Relaxed structures: Sc2TaC2

Biaxial strain was applied to Sc2TaC2 in the (001) plane. Positive strain is tensile. Indices refer to the conventional cell of the ordered crystal (C2/c). The atoms and the rest of the lattice relaxed, so that the only stress is the imposed one.

Sc2TaC2 (C2/c), relaxed in PBEsol:
{"group": "C2/c", "cell": {"a": 5.541, "b": 9.683, "c": 5.559, "beta": 107.86}, "sites": [["C", "8f", 0.2342, 0.42, 0.4982], ["Sc", "4e", 0, 0.0812, 0.75], ["Sc", "4e", 0, 0.2421, 0.25], ["Ta", "4e", 0, 0.4402, 0.75]]}

Sc2TaC2 (C2/c), relaxed in r2SCAN+SOC:
{"group": "C2/c", "cell": {"a": 5.584, "b": 9.772, "c": 5.598, "beta": 107.75}, "sites": [["C", "8f", 0.2329, 0.4208, 0.498], ["Sc", "4e", 0, 0.0807, 0.75], ["Sc", "4e", 0, 0.2418, 0.25], ["Ta", "4e", 0, 0.4415, 0.75]]}

Sc2TaC2 (C2/c), relaxed in HSE06:
{"group": "C2/c", "cell": {"a": 5.572, "b": 9.753, "c": 5.588, "beta": 107.78}, "sites": [["C", "8f", 0.2335, 0.4205, 0.4977], ["Sc", "4e", 0, 0.0805, 0.75], ["Sc", "4e", 0, 0.242, 0.25], ["Ta", "4e", 0, 0.4415, 0.75]]}

Sc2TaC2 (C2/c), relaxed in HISS+SOC:
{"group": "C2/c", "cell": {"a": 5.559, "b": 9.744, "c": 5.572, "beta": 107.74}, "sites": [["C", "8f", 0.2331, 0.4207, 0.4977], ["Sc", "4e", 0, 0.0803, 0.75], ["Sc", "4e", 0, 0.242, 0.25], ["Ta", "4e", 0, 0.4419, 0.75]]}

Sc2TaC2 (C2/c), -1% biaxial strain in the (001) plane, relaxed in r2SCAN:
{"group": "C2/c", "cell": {"a": 5.53, "b": 9.676, "c": 5.617, "beta": 107.55}, "sites": [["C", "8f", 0.2335, 0.4207, 0.9977], ["Sc", "4e", 0, 0.0819, 0.25], ["Sc", "4e", 0, 0.2416, 0.75], ["Ta", "4e", 0, 0.4405, 0.25]]}

Sc2TaC2 (C2/c), -1% biaxial strain in the (001) plane, relaxed in PBEsol:
{"group": "C2/c", "cell": {"a": 5.486, "b": 9.586, "c": 5.576, "beta": 107.62}, "sites": [["C", "8f", 0.2348, 0.42, 0.9979], ["Sc", "4e", 0, 0.0824, 0.25], ["Sc", "4e", 0, 0.2419, 0.75], ["Ta", "4e", 0, 0.4393, 0.25]]}

Sc2TaC2 (C2/c), -1% biaxial strain in the (001) plane, relaxed in r2SCAN+SOC:
{"group": "C2/c", "cell": {"a": 5.528, "b": 9.674, "c": 5.614, "beta": 107.52}, "sites": [["C", "8f", 0.2335, 0.4207, 0.9978], ["Sc", "4e", 0, 0.082, 0.25], ["Sc", "4e", 0, 0.2416, 0.75], ["Ta", "4e", 0, 0.4405, 0.25]]}

Sc2TaC2 (C2/c), -1% biaxial strain in the (001) plane, relaxed in HSE06:
{"group": "C2/c", "cell": {"a": 5.517, "b": 9.656, "c": 5.602, "beta": 107.55}, "sites": [["C", "8f", 0.2341, 0.4205, 0.9975], ["Sc", "4e", 0, 0.0817, 0.25], ["Sc", "4e", 0, 0.2418, 0.75], ["Ta", "4e", 0, 0.4405, 0.25]]}

Sc2TaC2 (C2/c), -1% biaxial strain in the (001) plane, relaxed in HISS+SOC:
{"group": "C2/c", "cell": {"a": 5.504, "b": 9.648, "c": 5.585, "beta": 107.52}, "sites": [["C", "8f", 0.2336, 0.4207, 0.9975], ["Sc", "4e", 0, 0.0816, 0.25], ["Sc", "4e", 0, 0.2418, 0.75], ["Ta", "4e", 0, 0.441, 0.25]]}

Sc2TaC2 (C2/c), -2% biaxial strain in the (001) plane, relaxed in r2SCAN:
{"group": "C2/c", "cell": {"a": 5.474, "b": 9.578, "c": 5.633, "beta": 107.32}, "sites": [["C", "8f", 0.2341, 0.4207, 0.9975], ["Sc", "4e", 0, 0.0832, 0.25], ["Sc", "4e", 0, 0.2414, 0.75], ["Ta", "4e", 0, 0.4396, 0.25]]}

Sc2TaC2 (C2/c), -2% biaxial strain in the (001) plane, relaxed in PBEsol:
{"group": "C2/c", "cell": {"a": 5.43, "b": 9.489, "c": 5.595, "beta": 107.39}, "sites": [["C", "8f", 0.2353, 0.42, 0.9977], ["Sc", "4e", 0, 0.0836, 0.25], ["Sc", "4e", 0, 0.2418, 0.75], ["Ta", "4e", 0, 0.4383, 0.25]]}

Sc2TaC2 (C2/c), -2% biaxial strain in the (001) plane, relaxed in r2SCAN+SOC:
{"group": "C2/c", "cell": {"a": 5.472, "b": 9.576, "c": 5.63, "beta": 107.29}, "sites": [["C", "8f", 0.2341, 0.4207, 0.9976], ["Sc", "4e", 0, 0.0832, 0.25], ["Sc", "4e", 0, 0.2414, 0.75], ["Ta", "4e", 0, 0.4396, 0.25]]}

Sc2TaC2 (C2/c), -2% biaxial strain in the (001) plane, relaxed in HSE06:
{"group": "C2/c", "cell": {"a": 5.461, "b": 9.558, "c": 5.617, "beta": 107.33}, "sites": [["C", "8f", 0.2346, 0.4205, 0.9973], ["Sc", "4e", 0, 0.083, 0.25], ["Sc", "4e", 0, 0.2416, 0.75], ["Ta", "4e", 0, 0.4396, 0.25]]}

Sc2TaC2 (C2/c), -2% biaxial strain in the (001) plane, relaxed in HISS+SOC:
{"group": "C2/c", "cell": {"a": 5.448, "b": 9.55, "c": 5.6, "beta": 107.3}, "sites": [["C", "8f", 0.2342, 0.4206, 0.9973], ["Sc", "4e", 0, 0.0828, 0.25], ["Sc", "4e", 0, 0.2416, 0.75], ["Ta", "4e", 0, 0.44, 0.25]]}

Sc2TaC2 (C2/c), -3% biaxial strain in the (001) plane, relaxed in r2SCAN:
{"group": "C2/c", "cell": {"a": 5.418, "b": 9.48, "c": 5.651, "beta": 107.09}, "sites": [["C", "8f", 0.2347, 0.4207, 0.9973], ["Sc", "4e", 0, 0.0844, 0.25], ["Sc", "4e", 0, 0.2412, 0.75], ["Ta", "4e", 0, 0.4387, 0.25]]}

Sc2TaC2 (C2/c), -3% biaxial strain in the (001) plane, relaxed in PBEsol:
{"group": "C2/c", "cell": {"a": 5.375, "b": 9.392, "c": 5.616, "beta": 107.16}, "sites": [["C", "8f", 0.2359, 0.4201, 0.9975], ["Sc", "4e", 0, 0.0848, 0.25], ["Sc", "4e", 0, 0.2416, 0.75], ["Ta", "4e", 0, 0.4375, 0.25]]}

Sc2TaC2 (C2/c), -3% biaxial strain in the (001) plane, relaxed in r2SCAN+SOC:
{"group": "C2/c", "cell": {"a": 5.416, "b": 9.479, "c": 5.648, "beta": 107.07}, "sites": [["C", "8f", 0.2346, 0.4207, 0.9974], ["Sc", "4e", 0, 0.0844, 0.25], ["Sc", "4e", 0, 0.2412, 0.75], ["Ta", "4e", 0, 0.4387, 0.25]]}

Sc2TaC2 (C2/c), -3% biaxial strain in the (001) plane, relaxed in HSE06:
{"group": "C2/c", "cell": {"a": 5.405, "b": 9.461, "c": 5.634, "beta": 107.1}, "sites": [["C", "8f", 0.2352, 0.4205, 0.9972], ["Sc", "4e", 0, 0.0841, 0.25], ["Sc", "4e", 0, 0.2414, 0.75], ["Ta", "4e", 0, 0.4387, 0.25]]}

Sc2TaC2 (C2/c), -3% biaxial strain in the (001) plane, relaxed in HISS+SOC:
{"group": "C2/c", "cell": {"a": 5.393, "b": 9.453, "c": 5.616, "beta": 107.08}, "sites": [["C", "8f", 0.2348, 0.4206, 0.9972], ["Sc", "4e", 0, 0.084, 0.25], ["Sc", "4e", 0, 0.2414, 0.75], ["Ta", "4e", 0, 0.4391, 0.25]]}

Sc2TaC2 (C2/c), -3% biaxial strain in the (001) plane, other dimensions held, relaxed in r2SCAN:
{"group": "C2/c", "cell": {"a": 5.418, "b": 9.48, "c": 5.586, "beta": 107.27}, "sites": [["C", "8f", 0.2351, 0.4205, 0.9975], ["Sc", "4e", 0, 0.0845, 0.25], ["Sc", "4e", 0, 0.2416, 0.75], ["Ta", "4e", 0, 0.438, 0.25]]}

Sc2TaC2 (C2/c), -3% biaxial strain in the (001) plane, other dimensions held, relaxed in PBEsol:
{"group": "C2/c", "cell": {"a": 5.375, "b": 9.392, "c": 5.543, "beta": 107.35}, "sites": [["C", "8f", 0.2364, 0.4199, 0.9976], ["Sc", "4e", 0, 0.085, 0.25], ["Sc", "4e", 0, 0.2421, 0.75], ["Ta", "4e", 0, 0.4366, 0.25]]}

Sc2TaC2 (C2/c), -3% biaxial strain in the (001) plane, other dimensions held, relaxed in r2SCAN+SOC:
{"group": "C2/c", "cell": {"a": 5.416, "b": 9.479, "c": 5.583, "beta": 107.25}, "sites": [["C", "8f", 0.235, 0.4206, 0.9976], ["Sc", "4e", 0, 0.0846, 0.25], ["Sc", "4e", 0, 0.2417, 0.75], ["Ta", "4e", 0, 0.438, 0.25]]}

Sc2TaC2 (C2/c), -3% biaxial strain in the (001) plane, other dimensions held, relaxed in HSE06:
{"group": "C2/c", "cell": {"a": 5.405, "b": 9.461, "c": 5.572, "beta": 107.28}, "sites": [["C", "8f", 0.2356, 0.4203, 0.9973], ["Sc", "4e", 0, 0.0843, 0.25], ["Sc", "4e", 0, 0.2418, 0.75], ["Ta", "4e", 0, 0.438, 0.25]]}

Sc2TaC2 (C2/c), -3% biaxial strain in the (001) plane, other dimensions held, relaxed in HISS+SOC:
{"group": "C2/c", "cell": {"a": 5.393, "b": 9.453, "c": 5.557, "beta": 107.24}, "sites": [["C", "8f", 0.2351, 0.4205, 0.9974], ["Sc", "4e", 0, 0.0841, 0.25], ["Sc", "4e", 0, 0.2418, 0.75], ["Ta", "4e", 0, 0.4385, 0.25]]}
